Relaxed structures: GaGeTe

In GaGeTe, a fraction x of the Ge atoms was replaced by Si. Every composition used one cell of 12 atoms with 4 of these sites, and the atoms and the lattice relaxed.

GaGeTe (C2/m), relaxed in r2SCAN+rVV10 (our DFT code):
{"group": "C2/m", "cell": {"a": 7.01, "b": 4.055, "c": 11.912, "beta": 101.29}, "sites": [["Ga", "4i", 0.2475, 0, 0.7416], ["Ge", "4i", 0.1781, 0, 0.5341], ["Te", "4i", 0.1169, 0.5, 0.8494]]}

GaGeTe (C2/m), relaxed in vdW-DF (SIESTA):
{"group": "C2/m", "cell": {"a": 7.337, "b": 4.248, "c": 12.525, "beta": 101.23}, "sites": [["Ga", "4i", 0.247, 0, 0.7396], ["Ge", "4i", 0.1779, 0, 0.5332], ["Te", "4i", 0.1155, 0.5, 0.8448]]}

Ga4SiGe3Te4 (Cm), relaxed in rVV10 (our DFT code):
{"group": "Cm", "cell": {"a": 23.51, "b": 4.131, "c": 7.139, "beta": 95.82}, "sites": [["Ga", "2a", 0.1274, 0, 0.3739], ["Ga", "2a", 0.1278, 0.5, 0.8783], ["Ga", "2a", 0.3708, 0, 0.1232], ["Ga", "2a", 0.3732, 0.5, 0.6241], ["Ge", "2a", 0.2335, 0, 0.406], ["Ge", "2a", 0.234, 0.5, 0.9169], ["Ge", "2a", 0.2673, 0.5, 0.589], ["Si", "2a", 0.267, 0, 0.089], ["Te", "2a", 0.0715, 0.5, 0.1911], ["Te", "2a", 0.0733, 0, 0.6914], ["Te", "2a", 0.4267, 0.5, 0.3063], ["Te", "2a", 0.4276, 0, 0.8108]]}

Ga4SiGe3Te4 (Cm), relaxed in vdW-DF (SIESTA):
{"group": "Cm", "cell": {"a": 24.665, "b": 4.21, "c": 7.284, "beta": 95.72}, "sites": [["Ga", "2a", 0.1302, 0, 0.3763], ["Ga", "2a", 0.1326, 0.5, 0.8774], ["Ga", "2a", 0.3688, 0, 0.1212], ["Ga", "2a", 0.3693, 0.5, 0.6253], ["Ge", "2a", 0.2331, 0, 0.4113], ["Ge", "2a", 0.2655, 0, 0.083], ["Ge", "2a", 0.2661, 0.5, 0.5942], ["Si", "2a", 0.2335, 0.5, 0.911], ["Te", "2a", 0.0777, 0.5, 0.19], ["Te", "2a", 0.0787, 0, 0.6947], ["Te", "2a", 0.4214, 0.5, 0.3076], ["Te", "2a", 0.4231, 0, 0.8081]]}

Ga2SiGeTe2 (Cm), relaxed in r2SCAN+rVV10 (our DFT code):
{"group": "Cm", "cell": {"a": 6.948, "b": 4.018, "c": 11.876, "beta": 101.23}, "sites": [["Ga", "2a", 0.2464, 0, 0.7383], ["Ga", "2a", 0.2532, 0.5, 0.2604], ["Ge", "2a", 0.3229, 0.5, 0.4689], ["Si", "2a", 0.1779, 0, 0.5337], ["Te", "2a", 0.1164, 0.5, 0.8479], ["Te", "2a", 0.3832, 0, 0.1508]]}

Ga2SiGeTe2 (Cm), relaxed in rVV10 (our DFT code):
{"group": "Cm", "cell": {"a": 7.088, "b": 4.101, "c": 11.926, "beta": 101.41}, "sites": [["Ga", "2a", 0.2475, 0, 0.7415], ["Ga", "2a", 0.252, 0.5, 0.2568], ["Ge", "2a", 0.323, 0.5, 0.4693], ["Si", "2a", 0.1782, 0, 0.5344], ["Te", "2a", 0.1181, 0.5, 0.853], ["Te", "2a", 0.3813, 0, 0.1451]]}

Ga2SiGeTe2 (Cm), relaxed in vdW-DF (SIESTA):
{"group": "Cm", "cell": {"a": 7.226, "b": 4.179, "c": 12.504, "beta": 101.07}, "sites": [["Ga", "2a", 0.2455, 0, 0.736], ["Ga", "2a", 0.2552, 0.5, 0.2656], ["Ge", "2a", 0.1765, 0, 0.5298], ["Si", "2a", 0.322, 0.5, 0.4665], ["Te", "2a", 0.1148, 0.5, 0.8437], ["Te", "2a", 0.386, 0, 0.1583]]}

Ga4Si3GeTe4 (Cm), relaxed in rVV10 (our DFT code):
{"group": "Cm", "cell": {"a": 23.471, "b": 4.075, "c": 7.045, "beta": 95.75}, "sites": [["Ga", "2a", 0.1297, 0, 0.3748], ["Ga", "2a", 0.1301, 0.5, 0.8791], ["Ga", "2a", 0.3694, 0, 0.1228], ["Ga", "2a", 0.3717, 0.5, 0.6236], ["Ge", "2a", 0.2656, 0.5, 0.5883], ["Si", "2a", 0.2335, 0, 0.406], ["Si", "2a", 0.2339, 0.5, 0.9167], ["Si", "2a", 0.2652, 0, 0.0885], ["Te", "2a", 0.0728, 0.5, 0.1916], ["Te", "2a", 0.0745, 0, 0.6917], ["Te", "2a", 0.4264, 0.5, 0.3063], ["Te", "2a", 0.4273, 0, 0.8107]]}

Ga4Si3GeTe4 (Cm), relaxed in vdW-DF (SIESTA):
{"group": "Cm", "cell": {"a": 24.616, "b": 4.147, "c": 7.177, "beta": 95.63}, "sites": [["Ga", "2a", 0.1333, 0, 0.3754], ["Ga", "2a", 0.1338, 0.5, 0.8798], ["Ga", "2a", 0.3658, 0, 0.1219], ["Ga", "2a", 0.3679, 0.5, 0.6229], ["Ge", "2a", 0.265, 0.5, 0.5882], ["Si", "2a", 0.2339, 0, 0.4055], ["Si", "2a", 0.2345, 0.5, 0.9175], ["Si", "2a", 0.2647, 0, 0.0887], ["Te", "2a", 0.0783, 0.5, 0.1924], ["Te", "2a", 0.0801, 0, 0.693], ["Te", "2a", 0.4209, 0.5, 0.3052], ["Te", "2a", 0.4218, 0, 0.8095]]}

GaSiTe (C2/m), relaxed in r2SCAN+rVV10 (our DFT code):
{"group": "C2/m", "cell": {"a": 6.894, "b": 3.987, "c": 11.842, "beta": 101.18}, "sites": [["Ga", "4i", 0.2458, 0, 0.7366], ["Si", "4i", 0.1771, 0, 0.531], ["Te", "4i", 0.1163, 0.5, 0.8478]]}

GaSiTe (C2/m), relaxed in rVV10 (our DFT code):
{"group": "C2/m", "cell": {"a": 7.004, "b": 4.051, "c": 11.889, "beta": 101.31}, "sites": [["Ga", "4i", 0.2466, 0, 0.7389], ["Si", "4i", 0.177, 0, 0.5308], ["Te", "4i", 0.1179, 0.5, 0.8526]]}

GaSiTe (C2/m), relaxed in vdW-DF (SIESTA):
{"group": "C2/m", "cell": {"a": 7.131, "b": 4.123, "c": 12.468, "beta": 101.01}, "sites": [["Ga", "4i", 0.2443, 0, 0.7312], ["Si", "4i", 0.1767, 0, 0.5297], ["Te", "4i", 0.1144, 0.5, 0.841]]}
